Relaxed structures: Zn2SSe

One point defect at a time was put into Zn2SSe: Se-on-S antisite (site 2 of 3); S vacancy (site 3 of 3); Zn-on-Se antisite (site 2 of 3). The perfect cell has 36 atoms. Its lattice was held, and the atoms relaxed.

Zn2SSe (P1), relaxed in r2SCAN:
36
Lattice="-5.8555 -3.3805 0.0002 0.0001 -6.7612 -0.0002 1.9507 1.1275 19.2021" pbc="T T T"
Zn -3.904 -6.761 0.067
Zn -1.952 -3.381 0.067
Zn 0 0 0.067
S -1.952 -5.634 0.795
S -3.904 -2.254 0.796
S 0 -2.254 0.795
Zn -1.952 -5.634 3.125
Zn -3.904 -2.254 3.125
Zn -0.001 -2.254 3.125
Se -3.904 -4.508 4.012
Se 0 -4.508 4.012
Se -1.952 -1.127 4.012
Zn -3.903 -4.507 6.471
Zn 0 -4.507 6.47
Zn -1.952 -1.126 6.471
S -1.952 -5.634 7.199
S -3.903 -2.253 7.199
S 0 -2.253 7.199
Zn -1.952 -5.634 9.529
Zn -3.904 -2.253 9.53
Zn 0 -2.253 9.529
Se -3.904 -6.761 10.415
Se -1.952 -3.38 10.415
Se 0 0 10.415
Zn -3.905 -6.761 12.869
Zn -1.953 -3.38 12.869
Zn -0.001 0 12.869
S -3.905 -4.507 13.593
S -0.001 -4.507 13.593
S -1.953 -1.127 13.593
Zn -3.904 -4.507 15.923
Zn -0.001 -4.507 15.923
Zn -1.953 -1.126 15.923
Se -1.952 -5.634 16.81
Se -3.904 -2.253 16.81
Se -0.001 -2.253 16.81

Zn2SSe (P1), relaxed in PBEsol:
36
Lattice="-5.8234 -3.3622 -0.0003 -0.0001 -6.7243 0.0003 1.9424 1.12 19.0767" pbc="T T T"
Zn -3.882 -6.724 0.07
Zn -1.941 -3.362 0.07
Zn 0 0 0.07
S -1.941 -5.604 0.788
S -3.882 -2.242 0.788
S 0 -2.241 0.788
Zn -1.942 -5.604 3.102
Zn -3.883 -2.242 3.102
Zn -0.001 -2.242 3.102
Se -3.883 -4.483 3.986
Se -0.001 -4.483 3.987
Se -1.942 -1.121 3.986
Zn -3.881 -4.483 6.432
Zn 0.001 -4.483 6.432
Zn -1.94 -1.12 6.432
S -1.94 -5.603 7.15
S -3.881 -2.241 7.15
S 0.001 -2.241 7.15
Zn -1.94 -5.604 9.465
Zn -3.881 -2.242 9.465
Zn 0.001 -2.242 9.465
Se -3.882 -6.725 10.348
Se -1.94 -3.362 10.348
Se 0.001 0 10.348
Zn -3.882 -6.725 12.788
Zn -1.941 -3.363 12.788
Zn 0 -0.001 12.788
S -3.882 -4.484 13.502
S 0 -4.484 13.502
S -1.941 -1.122 13.502
Zn -3.881 -4.483 15.817
Zn 0.002 -4.483 15.817
Zn -1.939 -1.121 15.817
Se -1.939 -5.604 16.701
Se -3.881 -2.242 16.701
Se 0.002 -2.242 16.701

A neutral Se-on-S antisite (site 2 of 3) in Zn2SSe (P1), 36-atom cell, relaxed in r2SCAN:
36
Lattice="-5.8555 -3.3805 0.0002 0.0001 -6.7612 -0.0002 1.9507 1.1275 19.2021" pbc="T T T"
Zn -3.899 -6.758 0.062
Zn -0.005 -6.758 0.059
Zn -1.952 -3.386 0.059
S -1.951 -5.634 0.798
S -3.904 -2.254 0.772
S 0 -2.254 0.772
Zn -1.952 -5.634 3.132
Zn -3.904 -2.254 3.092
Zn -0.001 -2.254 3.091
Se -3.916 -4.501 3.985
Se 0.011 -4.501 3.984
Se -1.953 -1.14 3.985
Zn -3.971 -4.468 6.435
Zn 0.068 -4.468 6.435
Zn -1.952 -1.204 6.435
Se -1.951 -5.634 7.198
S -3.903 -2.253 7.205
S 0 -2.253 7.205
Zn -3.904 -2.253 9.537
Zn 0 -2.253 9.537
Zn -1.952 -5.634 9.622
Se -3.917 -6.768 10.441
Se -1.952 -3.364 10.441
Se 0.013 -0.008 10.441
Zn -3.911 -6.765 12.889
Zn -1.954 -3.372 12.889
Zn 0.005 -0.005 12.889
S -1.953 -7.883 13.607
S -3.901 -4.51 13.607
S -0.006 -4.51 13.603
Zn -1.952 -7.886 15.932
Zn -3.903 -4.507 15.932
Zn -0.002 -4.507 15.926
Se -3.906 -9.013 16.808
Se -1.951 -5.633 16.812
Se -0.001 -2.255 16.808

A neutral Se-on-S antisite (site 2 of 3) in Zn2SSe (P1), 36-atom cell, relaxed in PBEsol:
36
Lattice="-5.8234 -3.3622 -0.0003 -0.0001 -6.7243 0.0003 1.9424 1.12 19.0767" pbc="T T T"
Zn -3.877 -6.721 0.065
Zn -0.005 -6.721 0.062
Zn -1.941 -3.368 0.062
S -1.941 -5.603 0.792
S -3.882 -2.242 0.763
S 0 -2.241 0.763
Zn -1.941 -5.604 3.111
Zn -3.883 -2.242 3.067
Zn -0.001 -2.242 3.068
Se -3.895 -4.477 3.959
Se 0.012 -4.476 3.959
Se -1.942 -1.135 3.959
Zn -3.95 -4.443 6.395
Zn 0.07 -4.443 6.395
Zn -1.94 -1.2 6.395
Se -1.94 -5.603 7.148
S -3.881 -2.241 7.156
S 0.001 -2.241 7.157
Zn -3.881 -2.242 9.473
Zn 0.001 -2.242 9.473
Zn -1.94 -5.604 9.559
Se -3.895 -6.733 10.374
Se -1.94 -3.346 10.374
Se 0.015 -0.009 10.374
Zn -3.889 -6.729 12.809
Zn -1.942 -3.355 12.809
Zn 0.007 -0.006 12.809
S -1.941 -7.841 13.516
S -3.878 -4.487 13.516
S -0.005 -4.487 13.512
Zn -1.94 -7.844 15.826
Zn -3.88 -4.484 15.826
Zn 0 -4.484 15.82
Se -3.883 -8.965 16.699
Se -1.938 -5.603 16.703
Se 0.001 -2.244 16.699

A neutral S vacancy (site 3 of 3) in Zn2SSe (P1), 36-atom cell, relaxed in r2SCAN:
35
Lattice="-5.8555 -3.3805 0.0002 0.0001 -6.7612 -0.0002 1.9507 1.1275 19.2021" pbc="T T T"
Zn -3.622 -6.548 0.33
Zn -1.996 -3.728 0.328
S 0.023 -2.339 0.837
S -3.818 -2.231 0.837
Zn -2.162 -5.514 2.53
Zn -4.02 -8.962 3.178
Zn -0.105 -2.179 3.178
Se -2.069 -7.696 3.866
Se -0.225 -4.502 3.864
Se -3.95 -4.481 3.961
Zn -2.025 -7.805 6.356
Zn -3.957 -4.477 6.42
Zn -0.109 -4.484 6.353
S -3.975 -8.962 7.122
S -0.081 -2.22 7.125
S -2.018 -5.594 7.198
Zn -3.933 -8.991 9.471
Zn -1.974 -5.619 9.534
Zn -0.036 -2.243 9.476
Se -0.009 -6.757 10.414
Se -3.933 -6.749 10.417
Se -1.983 -3.356 10.422
Zn -3.867 -6.778 12.888
Zn -1.935 -3.386 12.895
Zn 0.038 -0.031 12.886
S 0.028 -4.527 13.62
S -3.869 -4.54 13.677
S -1.909 -1.137 13.675
Zn 0.006 -4.513 15.942
Zn -3.826 -4.597 16.036
Zn -1.836 -1.147 16.034
Se -3.853 -2.282 16.817
Se -1.844 -5.655 16.991
Se 0.071 -2.337 16.988
Zn -3.462 -2.508 19.166

A neutral S vacancy (site 3 of 3) in Zn2SSe (P1), 36-atom cell, relaxed in PBEsol:
35
Lattice="-5.8234 -3.3622 -0.0003 -0.0001 -6.7243 0.0003 1.9424 1.12 19.0767" pbc="T T T"
Zn -3.597 -6.511 0.336
Zn -1.984 -3.717 0.336
S 0.025 -2.337 0.832
S -3.787 -2.215 0.833
Zn -2.15 -5.483 2.493
Zn -4 -8.912 3.157
Zn -0.106 -2.166 3.156
Se -2.059 -7.642 3.834
Se -0.235 -4.482 3.832
Se -3.921 -4.461 3.93
Zn -2.013 -7.76 6.312
Zn -0.109 -4.461 6.309
Zn -3.933 -4.454 6.378
S -3.952 -8.912 7.066
S -0.08 -2.208 7.07
S -2.006 -5.563 7.151
Zn -3.91 -8.941 9.402
Zn -0.035 -2.232 9.408
Zn -1.961 -5.589 9.473
Se -3.912 -6.713 10.349
Se -0.007 -6.722 10.347
Se -1.973 -3.336 10.354
Zn -3.843 -6.742 12.809
Zn -1.925 -3.367 12.815
Zn 0.04 -0.034 12.807
S 0.029 -4.504 13.527
S -3.846 -4.516 13.591
S -1.897 -1.131 13.589
Zn 0.004 -4.487 15.835
Zn -3.802 -4.574 15.936
Zn -1.823 -1.144 15.934
Se -3.835 -2.269 16.707
Se -1.831 -5.626 16.891
Se 0.073 -2.327 16.889
Zn -3.441 -2.496 19.05

A neutral Zn-on-Se antisite (site 2 of 3) in Zn2SSe (P1), 36-atom cell, spin-polarized, relaxed in r2SCAN:
36
Lattice="-5.8555 -3.3805 0.0002 0.0001 -6.7612 -0.0002 1.9507 1.1275 19.2021" pbc="T T T"
Zn -0.003 -6.761 0.088
Zn -1.951 -3.381 0.088
Zn -3.905 -6.76 0.19
S -1.928 -5.619 0.84
S -3.904 -2.285 0.837
S -0.026 -2.238 0.84
Zn -1.937 -5.626 3.159
Zn -3.905 -2.273 3.156
Zn -0.016 -2.245 3.159
Se -1.964 -7.883 4.033
Se -3.905 -4.52 4.035
Se 0.01 -4.502 4.033
Zn -3.904 -4.511 6.48
Zn 0.002 -4.507 6.479
Zn -1.955 -1.128 6.479
S -1.95 -5.635 7.194
S -3.904 -2.257 7.197
S -0.002 -2.254 7.197
Zn -1.951 -5.638 9.512
Zn -3.906 -2.256 9.516
Zn 0 -2.255 9.516
Se -3.903 -6.763 10.389
Se -1.952 -3.384 10.383
Se -0.001 -0.002 10.39
Zn -3.896 -6.766 12.831
Zn -1.953 -3.39 12.822
Zn -0.009 -0.005 12.833
S -3.906 -4.51 13.537
S 0.002 -4.51 13.535
S -1.953 -1.141 13.545
Zn -0.045 -4.49 15.849
Zn -1.952 -7.864 15.868
Zn -3.858 -4.491 15.851
Se -3.93 -9 16.8
Se 0.025 -2.239 16.8
Zn -1.95 -5.646 16.96

A neutral Zn-on-Se antisite (site 2 of 3) in Zn2SSe (P1), 36-atom cell, spin-polarized, relaxed in PBEsol:
36
Lattice="-5.8234 -3.3622 -0.0003 -0.0001 -6.7243 0.0003 1.9424 1.12 19.0767" pbc="T T T"
Zn -1.941 -3.364 0.085
Zn -0.001 -0.001 0.085
Zn -3.883 -6.726 0.214
S -1.915 -5.589 0.832
S -3.882 -2.275 0.831
S -0.028 -2.226 0.831
Zn -1.924 -5.595 3.137
Zn -3.882 -2.263 3.136
Zn -0.018 -2.232 3.136
Se -1.954 -7.839 4.008
Se -3.883 -4.499 4.008
Se 0.012 -4.477 4.008
Zn -1.943 -7.844 6.441
Zn -3.882 -4.486 6.441
Zn 0.004 -4.481 6.44
S -1.938 -5.603 7.144
S -3.881 -2.244 7.146
S -0.001 -2.241 7.146
Zn -1.94 -5.604 9.447
Zn -3.882 -2.242 9.45
Zn 0 -2.242 9.45
Se -3.881 -6.724 10.318
Se -0.001 -6.725 10.319
Se -1.941 -3.363 10.319
Zn -3.877 -6.722 12.747
Zn -0.007 -6.724 12.747
Zn -1.943 -3.368 12.746
S -3.886 -4.482 13.446
S 0.002 -4.482 13.442
S -1.942 -1.126 13.448
Zn -0.033 -4.5 15.743
Zn -1.932 -7.809 15.752
Zn -3.844 -4.492 15.75
Se -3.883 -8.958 16.689
Se 0.009 -2.244 16.689
Zn -1.94 -5.604 16.878
